Relaxed structures: BaNi2GaSi

In BaNi2GaSi, every Ba atom was replaced by Ca, Sr or Eu. Each began in the structure of BaNi2GaSi, and the atoms and the lattice relaxed within its symmetry.

SrNi2GaSi (I4mm), held on the lattice of BaNi2GaSi, relaxed in PBE (VASP):
{"group": "I4mm", "cell": {"a": 4.212, "c": 11.445}, "sites": [["Ga", "2a", 0, 0, 0.6537], ["Ni", "4b", 0, 0.5, 0.2573], ["Si", "2a", 0, 0, 0.3376], ["Sr", "2a", 0, 0, 0.9942]]}
